CuAuCdSiTe4 (I-4)

CuAuCdSiTe4 was built from Cu2CdSiTe4 (I-42m) by replacing 50% of the Cu by Au in an ordered pattern.

How was it computed?
We optimised the atoms and lattice with plane-wave r2SCAN in our DFT code, keeping the symmetry. For comparison we relaxed it with the hybrid HSE06 (our DFT code), PBEsol (our DFT code) and the machine-learned potential PET-OMAD-S.

Computing times, on virtual CPUs of a shared AMD EPYC server
Method | k-points | One run
r2SCAN (our DFT code) | 6×6×6 | 1.8 min on 1 CPU
r2SCAN (VASP) | 6×6×6 | not given
PBEsol (our DFT code) | 6×6×6 | 72 s on 1 CPU
r2SCAN+D3(BJ) (VASP) | 6×6×6 | not given
HSE06 (our DFT code) | 3×3×3 | 1.9 min on 1 CPU
sX-LDA (VASP) | 3×3×3 | not given
PET-OMAD-S | n/a | under 1 s on 1 CPU
One run is the wall time to compute the 8-atom cell from scratch, at fixed geometry with those k-points, plus any analysis of its bands, orbitals and charges, which differs between methods. Semilocal runs correct the energies, forces and stresses of HSE06 (our DFT code) and sX-LDA (VASP) for a coarse k-mesh, and a single run's time leaves them out.

Spin-orbit coupling is left out of the properties listed below, though the crystal holds Te. The HSE06 k-mesh is coarse, which can put its gap about 0.1 eV off.

What does the calculation predict?
Property | r2SCAN | HSE06 | PBEsol | PET-OMAD-S
Band gap (eV) | 0.37 | 0.89 | 0.00 | n/a
Formation energy (eV/atom) | −0.192 | −0.259 | −0.103 | −0.083
Volume per atom (Å³) | 29.36 | 29.50 | 28.64 | 28.82
Bulk modulus (GPa) | n/a | n/a | 55 | 53
Harmonic-mean electron mass (m_e) | 0.048 | 0.083 | n/a | n/a
Harmonic-mean hole mass (m_e) | 0.13 | 0.19 | n/a | n/a
Shear modulus (GPa) | n/a | n/a | 20 | 17

In r2SCAN the gap is direct.

What is known of its stability?
At 0 K, r2SCAN finds no imaginary vibration at the zone centre, though local-orbital optB88-vdW in the program CP2K finds it unstable against strain.

Where are the atoms?
The crystal is tetragonal, I-4 (No. 82), with a = 6.244 Å, c = 12.046 Å. Its sites are Si 2b (0, 0, 1/2); Au 2d (1/2, 0, 1/4); Cu 2c (0, 1/2, 1/4); Cd 2a (0, 0, 0); Te 8g (0.260, 0.282, 0.1297). Cd has 4 Te at 2.86 Å; Si has 4 Te at 2.56 Å; Cu has 4 Te at 2.57 Å.